Monoclinic Mg4Y3Cu2 from first principles

The starting structure is a calculated one from the Alexandria database (agm003267307).

Method
Structure relaxed by r2SCAN in the program VASP. Also run on that structure: the hybrid HSE06 (VASP). Relaxed separately: PBEsol (Quantum ESPRESSO) and the machine-learned potential PET-OMAD-S.

Computing times, on virtual CPUs of a shared AMD EPYC server
Method | k-points | One run
r2SCAN (VASP) | 8×4×8 | not given
r2SCAN (GPAW) | 8×4×8 | 20 min on 8 CPUs
PBEsol (Quantum ESPRESSO) | 8×4×8 | not given
r2SCAN (VASP, second run) | 8×4×8 | not given
MS1 (VASP) | 8×4×8 | not given
HSE06 (VASP) | 8×4×8 | not given
PET-OMAD-S | n/a | under 1 s on 1 CPU
One run is the wall time to compute the 9-atom cell from scratch, at fixed geometry with those k-points, plus any analysis of its bands, orbitals and charges, which differs between methods. HSE06 (VASP) takes its exact exchange from every second k-point along each axis.

HSE06 tends to make a metal's bands too wide and its moments too large, so a GGA is often nearer to measurement. The density of states is a broadened average over interpolated bands, and can be 20% or more from the value at the Fermi level itself.

Properties
Method | Formation energy (eV/atom) | Volume per atom (Å³) | Bulk modulus (GPa) | Density of states at E_F (states/eV per atom)
r2SCAN | −0.087 | 23.71 | n/a | 0.61
HSE06 | n/a | n/a | n/a | 0.44
PBEsol | −0.076 | 23.00 | n/a | 0.66
PET-OMAD-S | −0.068 | 23.19 | 45 | n/a

It has no band gap in r2SCAN. It has none in HSE06 either. With 11×5×11 k-points in place of 8×4×8, r2SCAN gives a density of states at E_F of 0.66 states/eV per atom.

Stability
At 0 K, PET-OMAD-S finds no imaginary vibration in a supercell of 18 atoms.

Structure
data_Mg4Y3Cu2
_symmetry_space_group_name_H-M 'C2/m'
_symmetry_Int_Tables_number 12
_cell_length_a 15.615
_cell_length_b 3.578
_cell_length_c 7.671
_cell_angle_alpha 90
_cell_angle_beta 95.21
_cell_angle_gamma 90
loop_
_atom_site_label
_atom_site_fract_x
_atom_site_fract_y
_atom_site_fract_z
Mg1 0.8039 0 0.1556
Mg2 0.4528 0 0.3249
Cu1 0.6354 0 0.0842
Y1 0 0 0
Y2 0.1528 0 0.3795